Tetragonal BaAl2ZrO6 from first principles

BaAl2ZrO6 was derived from SrAl2HfO6 (P4/mmm; itself made from LaAlO3 by substitution) by replacing Hf by Zr, then replacing Sr by Ba.

PBEsol: plane-wave DFT (Quantum ESPRESSO), gave the structure
G0W0@PBE: many-body GW (VASP), at the PBEsol geometry
SevenNet-0: machine-learned potential, relaxed for itself
SCAN: meta-GGA DFT (GPAW), at the PBEsol geometry

Computing times, on virtual CPUs of a shared server
Method | k-points | One run
PBEsol (Quantum ESPRESSO) | 6×6×3 | not given
SCAN (GPAW) | 6×6×3 | 3.1 min on 2 CPUs
HSE06@PBE (GPAW) | 4×4×2 | 3.5 min on 2 CPUs
G0W0@PBE (VASP) | 3×3×2 | not given
SevenNet-0 | n/a | 1.5 s on 1 CPU
One run is the wall time to compute the 10-atom cell from scratch, at fixed geometry with those k-points, plus any analysis of its bands, orbitals and charges, which differs between methods.

A machine-learned potential finds that this structure, once disturbed, distorts and gains at least 129 meV per atom. The G0W0@PBE k-mesh misses a band edge, which was reached by a step of 0.14 eV along the PBEsol bands. In PBEsol, the valence edge lies off the points of symmetry and was only roughly located, which at times puts the hole mass 10% or more off.

The crystal is tetragonal (P4/mmm). Its primitive cell in POSCAR format:
BaAl2ZrO6
1.0
3.734 0 0
0 3.734 0
0 0 7.4423
O Al Ba Zr
6 2 1 1
Direct
0.5 0 0.7125
0 0.5 0.7125
0 0 0
0.5 0 0.2875
0 0.5 0.2875
0 0 0.5
0 0 0.7426
0 0 0.2574
0.5 0.5 0
0.5 0.5 0.5

Al has 6 O at 1.81 to 1.92 Å.

Property | Method and value
Band gap (eV) | PBEsol gives 1.70, G0W0@PBE gives 3.01, SCAN gives 2.12
Formation energy (eV/atom) | PBEsol gives −2.978, SevenNet-0 gives −2.868
Volume per atom (Å³) | PBEsol gives 10.38, SevenNet-0 gives 10.89
Bulk modulus (GPa) | SevenNet-0 gives 200
Harmonic-mean electron mass (m_e) | PBEsol gives 0.579
Harmonic-mean hole mass (m_e) | PBEsol gives 1.95
Highest TO phonon at Γ (cm⁻¹) | PBEsol gives 860, SevenNet-0 gives 883

In PBEsol the gap is indirect.

At 0 K, PBEsol finds it unstable, with imaginary vibration at the zone centre (down to 255i cm⁻¹).